Crystal record: LaCoAgSi2 (I-4m2)

This crystal was modelled from LaCoCuSi2 (I-4m2; itself made from CePd2Si2 by substitution) by replacing Cu by Ag.

Method
Structure relaxed by PBEsol in the program VASP. Relaxed separately: the machine-learned potential PET-OMat-S.

Computing times, on virtual CPUs of a shared server
Method | k-points | One run
PBEsol (VASP) | 10×10×10 | 2.6 min on 2 CPUs
PET-OMat-S | n/a | under 1 s on 1 CPU
One run is the wall time to compute the 5-atom cell from scratch, at fixed geometry with those k-points, plus any analysis of its bands, orbitals and charges, which differs between methods.

The density of states is a broadened average over interpolated bands, and can be 20% or more from the value at the Fermi level itself. Bulk LaCoAgSi2 was computed with parallel spins. At its relaxed geometry under PBEsol, the lower of two antiparallel starts ends within 15 meV per magnetic atom, so the true order is left open.

Structure
The crystal is tetragonal (I-4m2). Its primitive cell in extended XYZ format, in Å:
5
Lattice="4.1517 0 0 0 -4.1517 0 -2.0759 -2.0759 -5.0396" pbc="T T T"
Si 0 -4.152 -3.822
Si 2.076 -2.076 -1.218
Co 2.076 -4.152 -2.52
Ag 0 -2.076 -2.52
La 0 0 0

Properties
Formation energy (eV/atom): PBEsol gives −0.515, PET-OMat-S gives −0.461
Spin moment per atom (μB): PBEsol gives 0.20
Volume per atom (Å³): PBEsol gives 17.37, PET-OMat-S gives 18.03
Bulk modulus (GPa): PET-OMat-S gives 103
Density of states at E_F (states/eV per atom): PBEsol gives 0.74

It has no band gap in PBEsol, and the states at the Fermi level are mainly Co d.

Stability
At 0 K, PET-OMat-S finds no imaginary vibration in a supercell of 40 atoms.